Relaxed structures: SnPbGe2Se4

In SnPbGe2Se4, a fraction x of the Se atoms was replaced by S. Every composition used one cell of 16 atoms with 8 of these sites, and the atoms and the lattice relaxed.

SnPbGe2Se4 (Pm), relaxed in rVV10:
{"group": "Pm", "cell": {"a": 4.519, "b": 4.129, "c": 11.603, "beta": 90.14}, "sites": [["Ge", "1b", 0.6294, 0.5, 0.6256], ["Ge", "1b", 0.8697, 0.5, 0.1308], ["Pb", "1a", 0.1074, 0, 0.8888], ["Se", "1a", 0.0065, 0, 0.6333], ["Se", "1a", 0.4949, 0, 0.1402], ["Se", "1b", 0.554, 0.5, 0.8447], ["Se", "1b", 0.9603, 0.5, 0.3484], ["Sn", "1a", 0.3779, 0, 0.3883]]}

SnPbGe2Se2S2 (Pm), relaxed in rVV10:
{"group": "Pm", "cell": {"a": 4.382, "b": 4.064, "c": 11.483, "beta": 90.11}, "sites": [["Ge", "1b", 0.6064, 0.5, 0.6322], ["Ge", "1b", 0.8931, 0.5, 0.1369], ["Pb", "1a", 0.1159, 0, 0.8875], ["S", "1b", 0.5522, 0.5, 0.8412], ["S", "1b", 0.9644, 0.5, 0.3446], ["Se", "1a", 0.001, 0, 0.6313], ["Se", "1a", 0.5011, 0, 0.1384], ["Sn", "1a", 0.3659, 0, 0.3879]]}

SnPbGe2S4 (Pm), relaxed in rVV10:
{"group": "Pm", "cell": {"a": 4.389, "b": 3.938, "c": 11.194, "beta": 90.26}, "sites": [["Ge", "1b", 0.6408, 0.5, 0.6263], ["Ge", "1b", 0.8561, 0.5, 0.1324], ["Pb", "1a", 0.1223, 0, 0.8883], ["S", "1a", 0.0035, 0, 0.6349], ["S", "1a", 0.4961, 0, 0.144], ["S", "1b", 0.5623, 0.5, 0.8402], ["S", "1b", 0.9564, 0.5, 0.3444], ["Sn", "1a", 0.3625, 0, 0.3895]]}
